Crystal record: ScTaP2 (P-6m2)

ScTaP2 was derived from ScTaP2 (P-6m2; itself made from HfAs by substitution) by rearranging the Sc and Ta atoms into a pattern of space group P-6m2.

Method
VASP relaxed the cell in PBEsol, with PBE PAW potentials (P, Sc_sv, Ta_pv), a 450 eV cutoff, Gaussian smearing of 0.1 eV. A copy was also relaxed with the machine-learned potential PET-MAD-S 1.6.

Computing times, on virtual CPUs of a shared server
Method | k-points | One run
PBEsol (VASP) | 10×10×1 | 2.8 min on 6 CPUs
PET-MAD-S 1.6 | n/a | under 1 s on 1 CPU
One run is the wall time to compute the 16-atom cell from scratch, at fixed geometry with those k-points, plus any analysis of its bands, orbitals and charges, which differs between methods.

A machine-learned potential finds that this structure, once disturbed, distorts and gains at least 49 meV per atom. The density of states is a broadened average over interpolated bands, and can be 20% or more from the value at the Fermi level itself. The formation energy's elemental references include orthorhombic P.

Structure
The crystal is hexagonal (P-6m2). Its primitive cell in extended XYZ format, in Å:
16
Lattice="3.6243 0 0 -1.8121 3.1387 0 0 0 23.9713" pbc="T T T"
P 0 2.092 23.63
P 0 2.092 12.327
P 0 0 5.993
P 0 0 17.978
P 1.812 1.046 2.832
P 1.812 1.046 15.155
P 1.812 1.046 9.154
P 1.812 1.046 20.802
Sc 0 0 1.341
Sc 0 0 10.644
Sc 0 2.092 7.614
Sc 0 2.092 4.372
Ta 0 0 13.882
Ta 0 0 22.075
Ta 0 2.092 19.535
Ta 0 2.092 16.422

Properties
Property | Method and value
Formation energy (eV/atom) | PBEsol gives −1.082, PET-MAD-S 1.6 gives −1.172
Volume per atom (Å³) | PBEsol gives 17.04, PET-MAD-S 1.6 gives 17.53
Bulk modulus (GPa) | PET-MAD-S 1.6 gives 130
Density of states within 0.4 eV of E_F (states/eV per atom) | PBEsol gives 0.40

It has no band gap in PBEsol, and the states at the Fermi level are mainly Ta d and Sc d.

Stability
At 0 K, PET-MAD-S 1.6 finds it unstable, with imaginary vibration in a supercell of 64 atoms (down to 88i cm⁻¹). In PBEsol another ordering, of space group P-6m2, lies 67 meV/atom lower.